Ti2CdAu (Pmm2)

This crystal was built from TiAu (P4/nmm) by making a 3 + 3 superlattice of Au and Cd (100) planes.

How was it computed?
r2SCAN: meta-GGA DFT (VASP), gave the structure
PBEsol: plane-wave DFT (VASP), relaxed for itself
MACE-MPA-0: machine-learned potential, relaxed for itself

Computing times, on virtual CPUs of a shared Intel Xeon server
Method | k-points | One run
r2SCAN (VASP) | 9×5×3 | not given
r2SCAN (GPAW) | 9×5×3 | 3.7 min on 8 CPUs
PBEsol (VASP) | 9×5×3 | not given
rMS-RPBEl (VASP) | 9×5×3 | not given
MACE-MPA-0 | n/a | under 1 s on 1 CPU
One run is the wall time to compute the 12-atom cell from scratch, at fixed geometry with those k-points, plus any analysis of its bands, orbitals and charges, which differs between methods.

The density of states is a broadened average over interpolated bands, and can be 20% or more from the value at the Fermi level itself.

What does the calculation predict?
Formation energy (eV/atom): r2SCAN gives −0.248, PBEsol gives −0.245, MACE-MPA-0 gives −0.209
Volume per atom (Å³): r2SCAN gives 17.66, PBEsol gives 17.17, MACE-MPA-0 gives 17.69
Bulk modulus (GPa): MACE-MPA-0 gives 114
Density of states within 0.4 eV of E_F (states/eV per atom): r2SCAN gives 0.71, PBEsol gives 0.77

It has no band gap in r2SCAN, and the states at the Fermi level are mainly Ti d.

What is known of its stability?
At 0 K, MACE-MPA-0 finds no imaginary vibration in a supercell of 24 atoms.

Where are the atoms?
The crystal is orthorhombic (Pmm2). Its primitive cell in fractional coordinates:
a, b, c = 3.282, 6.351, 10.168 Å; α, β, γ = 90°, 90°, 90°
Ti 0 0.8843 0.153
Ti 0 0.8843 0.5137
Ti 0 0.8541 0.8333
Ti 0.5 0.1286 0.9852
Ti 0.5 0.1048 0.3333
Ti 0.5 0.1286 0.6814
Cd 0 0.3687 0.165
Cd 0 0.3687 0.5017
Cd 0.5 0.636 0.3333
Au 0 0.3691 0.8333
Au 0.5 0.6364 0.0026
Au 0.5 0.6364 0.664